Relaxed structures: LiCd2AlSe4

In LiCd2AlSe4 at 2 GPa, every Li atom was replaced by Na, K or Ag. Each began in the structure of LiCd2AlSe4, and the atoms and the lattice relaxed at 2 GPa within its symmetry.

LiCd2AlSe4 (I-4), at 2 GPa, relaxed in LDA (VASP):
{"group": "I-4", "cell": {"a": 5.72, "c": 11.517}, "sites": [["Al", "2c", 0, 0.5, 0.25], ["Cd", "2b", 0, 0, 0.5], ["Cd", "2d", 0, 0.5, 0.75], ["Li", "2a", 0, 0, 0], ["Se", "8g", 0.2192, 0.2537, 0.1259]]}

LiCd2AlSe4 (I-4), at 2 GPa, relaxed in MS1 (VASP):
{"group": "I-4", "cell": {"a": 5.835, "c": 11.7}, "sites": [["Al", "2c", 0, 0.5, 0.25], ["Cd", "2b", 0, 0, 0.5], ["Cd", "2d", 0, 0.5, 0.75], ["Li", "2a", 0, 0, 0], ["Se", "8g", 0.2188, 0.2573, 0.1273]]}

NaCd2AlSe4 (I-4), at 2 GPa, relaxed in r2SCAN (our DFT code):
{"group": "I-4", "cell": {"a": 5.901, "c": 12.22}, "sites": [["Al", "2c", 0, 0.5, 0.25], ["Cd", "2b", 0, 0, 0.5], ["Cd", "2d", 0, 0.5, 0.75], ["Na", "2a", 0, 0, 0], ["Se", "8g", 0.2243, 0.7367, 0.3645]]}

NaCd2AlSe4 (I-4), at 2 GPa, relaxed in PBEsol (our DFT code):
{"group": "I-4", "cell": {"a": 5.859, "c": 12.195}, "sites": [["Al", "2c", 0, 0.5, 0.25], ["Cd", "2b", 0, 0, 0.5], ["Cd", "2d", 0, 0.5, 0.75], ["Na", "2a", 0, 0, 0], ["Se", "8g", 0.2251, 0.7392, 0.3648]]}

NaCd2AlSe4 (I-4), at 2 GPa, relaxed in LDA (VASP):
{"group": "I-4", "cell": {"a": 5.805, "c": 12.093}, "sites": [["Al", "2c", 0, 0.5, 0.25], ["Cd", "2b", 0, 0, 0.5], ["Cd", "2d", 0, 0.5, 0.75], ["Na", "2a", 0, 0, 0], ["Se", "8g", 0.2269, 0.7384, 0.3654]]}

NaCd2AlSe4 (I-4), at 2 GPa, relaxed in MS1 (VASP):
{"group": "I-4", "cell": {"a": 5.926, "c": 12.263}, "sites": [["Al", "2c", 0, 0.5, 0.25], ["Cd", "2b", 0, 0, 0.5], ["Cd", "2d", 0, 0.5, 0.75], ["Na", "2a", 0, 0, 0], ["Se", "8g", 0.2239, 0.737, 0.3644]]}

KCd2AlSe4 (I-4), at 2 GPa, relaxed in r2SCAN (our DFT code):
{"group": "I-4", "cell": {"a": 6.02, "c": 12.65}, "sites": [["Al", "2c", 0, 0.5, 0.25], ["Cd", "2b", 0, 0, 0.5], ["Cd", "2d", 0, 0.5, 0.75], ["K", "2a", 0, 0, 0], ["Se", "8g", 0.2039, 0.7559, 0.3559]]}

KCd2AlSe4 (I-4), at 2 GPa, relaxed in PBEsol (our DFT code):
{"group": "I-4", "cell": {"a": 5.97, "c": 12.603}, "sites": [["Al", "2c", 0, 0.5, 0.25], ["Cd", "2b", 0, 0, 0.5], ["Cd", "2d", 0, 0.5, 0.75], ["K", "2a", 0, 0, 0], ["Se", "8g", 0.2056, 0.7576, 0.3565]]}

KCd2AlSe4 (I-4), at 2 GPa, relaxed in LDA (VASP):
{"group": "I-4", "cell": {"a": 5.908, "c": 12.535}, "sites": [["Al", "2c", 0, 0.5, 0.25], ["Cd", "2b", 0, 0, 0.5], ["Cd", "2d", 0, 0.5, 0.75], ["K", "2a", 0, 0, 0], ["Se", "8g", 0.207, 0.7574, 0.357]]}

KCd2AlSe4 (I-4), at 2 GPa, relaxed in MS1 (VASP):
{"group": "I-4", "cell": {"a": 6.054, "c": 12.703}, "sites": [["Al", "2c", 0, 0.5, 0.25], ["Cd", "2b", 0, 0, 0.5], ["Cd", "2d", 0, 0.5, 0.75], ["K", "2a", 0, 0, 0], ["Se", "8g", 0.2027, 0.7568, 0.3555]]}

AgCd2AlSe4 (I-4), at 2 GPa, relaxed in r2SCAN (our DFT code):
{"group": "I-4", "cell": {"a": 5.894, "c": 11.886}, "sites": [["Ag", "2a", 0, 0, 0], ["Al", "2c", 0, 0.5, 0.25], ["Cd", "2b", 0, 0, 0.5], ["Cd", "2d", 0, 0.5, 0.75], ["Se", "8g", 0.2304, 0.2681, 0.1322]]}

AgCd2AlSe4 (I-4), at 2 GPa, relaxed in PBEsol (our DFT code):
{"group": "I-4", "cell": {"a": 5.853, "c": 11.771}, "sites": [["Ag", "2a", 0, 0, 0], ["Al", "2c", 0, 0.5, 0.25], ["Cd", "2b", 0, 0, 0.5], ["Cd", "2d", 0, 0.5, 0.75], ["Se", "8g", 0.2305, 0.2648, 0.1307]]}

AgCd2AlSe4 (I-4), at 2 GPa, relaxed in LDA (VASP):
{"group": "I-4", "cell": {"a": 5.808, "c": 11.665}, "sites": [["Ag", "2a", 0, 0, 0], ["Al", "2c", 0, 0.5, 0.25], ["Cd", "2b", 0, 0, 0.5], ["Cd", "2d", 0, 0.5, 0.75], ["Se", "8g", 0.2304, 0.2637, 0.1302]]}

AgCd2AlSe4 (I-4), at 2 GPa, relaxed in MS1 (VASP):
{"group": "I-4", "cell": {"a": 5.911, "c": 11.895}, "sites": [["Ag", "2a", 0, 0, 0], ["Al", "2c", 0, 0.5, 0.25], ["Cd", "2b", 0, 0, 0.5], ["Cd", "2d", 0, 0.5, 0.75], ["Se", "8g", 0.2292, 0.267, 0.1315]]}
